Ga4Al4TeSe3S4 (P3m1)

This crystal was derived from GaAlTeS (P3m1) by replacing 75% of the Te by Se in an ordered pattern.

Structure relaxed by HSE06+D3 in the program VASP. Relaxed separately: r2SCAN+D3(BJ) (VASP) and the machine-learned potential PET-OMat-S+D3(BJ).

Computing times, on virtual CPUs of a shared Intel Xeon server
Method | k-points | One run
HSE06+D3 (VASP) | 2×2×2 | 4.7 min on 6 CPUs
r2SCAN+D3(BJ) (VASP) | 4×4×3 | 6.5 min on 1 CPU
MS-PBEl (VASP) | 4×4×3 | 8 min on 1 CPU
M06-SX (VASP) | 2×2×2 | 2.8 min on 6 CPUs
PET-OMat-S+D3(BJ) | n/a | under 1 s on 1 CPU
One run is the wall time to compute the 16-atom cell from scratch, at fixed geometry with those k-points, plus any analysis of its bands, orbitals and charges, which differs between methods. Semilocal runs correct the energies, forces and stresses of HSE06+D3 (VASP) for a coarse k-mesh, and a single run's time leaves them out.

Spin-orbit coupling is left out of the properties listed below, though the crystal holds Te. The formation energy's elemental references include the S8 molecule. HSE06+D3 (VASP): In tests on layered crystals, this functional mostly had a layer's own lattice within 1%, but put the layers 2 to 3% too far apart. The HSE06+D3 k-mesh is coarse, which can put its gap about 0.05 eV off.

The crystal is trigonal (P3m1). Its primitive cell in extended XYZ format, in Å:
16
Lattice="7.4148 0 0 -3.7074 6.4214 0 0 0 8.2209" pbc="T T T"
Al 0.008 0.005 2.33
Al -1.854 3.211 2.316
Al 3.7 0.005 2.33
Al 1.854 3.202 2.33
S 1.854 1.07 3.309
S -0.003 4.279 3.272
S 5.561 1.073 3.272
S 3.71 4.279 3.272
Ga 0.029 0.017 8.065
Ga -1.854 3.211 8.052
Ga 3.678 0.017 8.065
Ga 1.854 3.177 8.065
Se 0.003 2.139 6.871
Se -1.854 5.355 6.871
Se 3.704 2.139 6.871
Te 1.854 5.351 6.637

Band gap (eV): HSE06+D3 gives 2.23, r2SCAN+D3(BJ) gives 1.62
Formation energy (eV/atom): r2SCAN+D3(BJ) gives −0.807, PET-OMat-S+D3(BJ) gives −0.683
Volume per atom (Å³): HSE06+D3 gives 24.46, r2SCAN+D3(BJ) gives 23.90, PET-OMat-S+D3(BJ) gives 23.50
Bulk modulus (GPa): PET-OMat-S+D3(BJ) gives 30

In HSE06+D3 the gap is direct in this ordered cell; the valence edge is mainly S p and Se p.

At 0 K, PET-OMat-S+D3(BJ) finds no imaginary vibration at the zone centre.